Orthorhombic Y2Rh2Zn from first principles

The starting structure is a calculated one from the Open Quantum Materials Database.

Our DFT code relaxed the cell in r2SCAN, with our DFT code's soft PAW datasets, plane waves to 500 eV, Gaussian smearing of 0.1 eV. That geometry also served for TASK (VASP). A copy was also relaxed with PBEsol (our DFT code) and the machine-learned potential PET-MAD-S 1.6.

Computing times, on virtual CPUs of a shared AMD EPYC server
Method | k-points | One run
r2SCAN (our DFT code) | 10×10×10 | 56 s on 1 CPU
r2SCAN (VASP) | 10×10×10 | not given
PBEsol (our DFT code) | 10×10×10 | 30 s on 1 CPU
TASK (VASP) | 10×10×10 | not given
r2SCAN+D3(BJ)-ATM (our DFT code) | 10×10×10 | 38 s on 1 CPU
HISS (our DFT code) | 10×10×10 | 40 s on 12 CPUs
HSE06 (our DFT code) | 10×10×10 | 40 s on 12 CPUs
PET-MAD-S 1.6 | n/a | under 1 s on 1 CPU
One run is the wall time to compute the 5-atom cell from scratch, at fixed geometry with those k-points, plus any analysis of its bands, orbitals and charges, which differs between methods.

TASK is a meta-GGA for band gaps, whose exchange depends strongly on the kinetic energy density, with LDA correlation. The density of states is a broadened average over interpolated bands, and can be 20% or more from the value at the Fermi level itself. The k-mesh alone can make changes of about 3% in the density of states, so its trend here is hardly resolved.

data_Y2Rh2Zn
_symmetry_space_group_name_H-M 'Immm'
_symmetry_Int_Tables_number 71
_cell_length_a 4.109
_cell_length_b 5.865
_cell_length_c 8.211
_cell_angle_alpha 90
_cell_angle_beta 90
_cell_angle_gamma 90
loop_
_atom_site_label
_atom_site_fract_x
_atom_site_fract_y
_atom_site_fract_z
Zn1 0.5 0 0
Y1 0 0 0.2975
Rh1 0 0.263 0

Method | Formation energy (eV/atom) | Bulk modulus (GPa) | Density of states within 0.4 eV of E_F (states/eV per atom) | Shear modulus (GPa)
r2SCAN | −0.829 | n/a | 0.49 | n/a
PBEsol | −0.751 | 116 | 0.53 | 38
PET-MAD-S 1.6 | −0.834 | 108 | n/a | 34
TASK | n/a | n/a | 0.44 | n/a

At 0 K, PBEsol finds no imaginary vibration at the zone centre.